Relaxed structures: SnPt2Se6

Sheets with different numbers of layers were taken from layered SnPt2Se6, stacked as in the bulk. Each sheet stands free in vacuum, and its atoms and in-plane lattice relaxed.

SnPt2Se6 (C2/m), relaxed in PBE+D3(BJ) (VASP):
{"group": "C2/m", "cell": {"a": 11.432, "b": 3.765, "c": 10.262, "beta": 111.86}, "sites": [["Pt", "4i", 0.1685, 0.5, 0.8357], ["Se", "4i", 0.0096, 0, 0.7678], ["Se", "4i", 0.1737, 0.5, 0.0826], ["Se", "4i", 0.1839, 0.5, 0.5974], ["Sn", "2c", 0, 0, 0.5]]}

A sheet of SnPt2Se6 (C2/m), 2 layers, relaxed in PBE+D3(BJ) (VASP):
18
Lattice="3.7564 0 0 -1.8782 9.6967 0 0 0 21.6432" pbc="T T F"
Se 0 4.159 6.487
Se 1.878 7.707 6.611
Se 1.878 1.08 6.676
Pt 0 2.137 7.995
Sn 1.878 5.388 8.004
Pt 0 8.647 8.015
Se 0 0.01 9.321
Se 1.878 3.067 9.403
Se 0 6.638 9.533
Se 1.878 5.255 12.11
Se 0 8.826 12.24
Se 0 2.186 12.322
Pt 0 0.06 13.648
Pt 1.878 3.246 13.629
Sn 0 6.505 13.64
Se 1.878 1.116 14.968
Se 0 4.186 15.032
Se 1.878 7.734 15.156
